Relaxed structures: Ru2Ni2SiGe

Films of Ru2Ni2SiGe with (11-20) faces were cut to different thicknesses. Each has the bulk's composition, and bare surfaces. Indices refer to the conventional cell of the ordered crystal (P3m1). The in-plane lattice was held at the bulk's, and all atoms relaxed.

The (11-20) surface of Ru2Ni2SiGe (P3m1), 4.1 Å film, relaxed in PBE (VASP):
12
Lattice="5.1665 0 0 0 7.1153 0 0 0 15.0539" pbc="T T F"
Ge 1.367 5.693 6.282
Ru 1.135 1.177 6.421
Ni 4.084 6.069 6.376
Si 3.881 1.387 6.653
Ni 5.099 3.565 6.65
Ru 2.516 3.455 6.784
Ru 2.516 7.013 8.27
Ni 5.099 0.007 8.403
Si 3.881 4.945 8.401
Ru 1.135 4.734 8.633
Ni 4.084 2.511 8.678
Ge 1.367 2.135 8.772

The (11-20) surface of Ru2Ni2SiGe (P3m1), 6.2 Å film, relaxed in PBE (VASP):
18
Lattice="5.1665 0 0 0 7.1153 0 0 0 17.1078" pbc="T T F"
Ge 1.514 5.786 6.321
Ni 5.121 3.54 6.422
Ru 0.989 1.139 6.505
Si 3.693 1.252 6.601
Ni 4.197 5.988 6.641
Ru 2.63 3.559 6.674
Ni 0.002 0.098 8.554
Ge 1.546 2.363 8.554
Ni 4.266 2.429 8.554
Ru 0.793 4.786 8.554
Si 3.552 4.77 8.554
Ru 2.635 7.061 8.554
Ru 2.63 3.559 10.434
Si 3.693 1.252 10.507
Ni 4.197 5.988 10.466
Ru 0.989 1.139 10.602
Ni 5.121 3.54 10.686
Ge 1.514 5.786 10.786

The (11-20) surface of Ru2Ni2SiGe (P3m1), 8.2 Å film, relaxed in PBE (VASP):
24
Lattice="5.1665 0 0 0 7.1153 0 0 0 19.1618" pbc="T T F"
Ge 1.513 5.715 6.269
Ru 1.154 1.076 6.417
Ni 5.137 3.437 6.494
Si 3.844 1.283 6.616
Ni 4.135 5.954 6.639
Ru 2.639 3.525 6.702
Ni 5.135 0.14 8.445
Ge 1.467 2.378 8.526
Ru 0.813 4.814 8.542
Ru 2.602 0.024 8.592
Si 3.538 4.776 8.582
Ni 4.188 2.454 8.697
Ni 4.188 6.012 10.465
Si 3.538 1.219 10.58
Ru 0.813 1.257 10.62
Ru 2.602 3.582 10.569
Ge 1.467 5.936 10.635
Ni 5.135 3.697 10.717
Ni 4.135 2.397 12.523
Si 3.844 4.84 12.546
Ru 2.639 7.082 12.46
Ru 1.154 4.634 12.744
Ni 5.137 6.994 12.667
Ge 1.513 2.157 12.893
